GeGaAsS (P3m1)

The starting structure is a calculated one from the Alexandria database (agm005211655).

Structure relaxed by r2SCAN+D3(BJ) in the program VASP. Also run on that structure: the hybrid HSE06+D3(BJ) (VASP).

Computing times, on virtual CPUs of a shared Intel Xeon server
Method | k-points | One run
r2SCAN+D3(BJ) (VASP) | 9×9×4 | 67 s on 1 CPU
r2SCAN+rVV10 (VASP) | 9×9×4 | 2.7 min on 1 CPU
TM (VASP) | 9×9×4 | 80 s on 1 CPU
r2SCANh (VASP) | 5×5×2 | 4.2 min on 1 CPU
HSE06+D3(BJ) (VASP) | 4×4×2 | 3.3 min on 1 CPU
RPA@r2SCAN (VASP) | n/a | 58 min on 16 CPUs
One run is the wall time to compute the 4-atom cell from scratch, at fixed geometry with those k-points, plus any analysis of its bands, orbitals and charges, which differs between methods. Semilocal runs correct the energies, forces and stresses of HSE06+D3(BJ) (VASP) for a coarse k-mesh, and a single run's time leaves them out. The RPA's time for a cell covers about twenty starts of its program, on the primitive cell and several k-meshes, which count as one run.

The formation energy's elemental references include the S8 molecule. A mobility here is the drift mobility that phonons alone allow, with no impurities, defects or alloy disorder; a Hall mobility can be 0.6 to 2 times that. It is from the Boltzmann equation at the r2SCAN+D3(BJ) geometry, with bands fitted to a separate HSE06 run and spin–orbit coupling added. The phonons and couplings are PBEsol's, as the program for them takes no meta-GGA. The phonons are adjusted to match the speeds of sound and zone-centre vibrations of r2SCAN+D3(BJ) (VASP), and PBEsol's permittivity is lowered by a rule tuned to measured ones. In tests with r2SCAN the mobility was 0.7 to 1.2 times the highest measured one for the purest crystals (Si, Ge, GaAs and InP). Across 33 crystals this ratio was typically 1.3, as it was with PBEsol, and between 0.8 and 5 in four cases out of five. A change of under about 10% can be numerical. For electrons, two kinds of valley lie so close in energy that HSE06's usual error could change the mobility greatly. The HSE06+D3(BJ) k-mesh is coarse, which can put its gap about 0.05 eV off.

The crystal is trigonal, P3m1 (No. 156), with a = 3.699 Å, c = 7.753 Å. Its sites are S 1c (2/3, 1/3, 0.860); Ga 1a (0, 0, 0.988); Ge 1a (0, 0, 0.301); As 1b (1/3, 2/3, 0.448).

Property | Method and value
Band gap (eV) | r2SCAN+D3(BJ) gives 1.14, HSE06+D3(BJ) gives 1.52
Formation energy (eV/atom) | r2SCAN+D3(BJ) gives −0.414
Volume per atom (Å³) | r2SCAN+D3(BJ) gives 22.97
Electron mobility at 300 K (mean over directions), in cm²/(V s) | r2SCAN+D3(BJ) gives 517

Local-orbital LDA in the program SIESTA disagrees on the band gap, giving 0.34 eV. Rev-vdW-DF2 in the program Quantum ESPRESSO disagrees on the band gap, giving 0.57 eV.

At 0 K, r2SCAN+D3(BJ) finds no imaginary vibration at the zone centre. The RPA's numerical error is about 5 meV per atom in a crystal with a clear gap and 15 in one without, or at times three times that, so it doesn't resolve smaller differences. In RPA@r2SCAN (VASP), at the r2SCAN+D3(BJ) geometry, this crystal's formation energy from the elements is −0.434 eV/atom.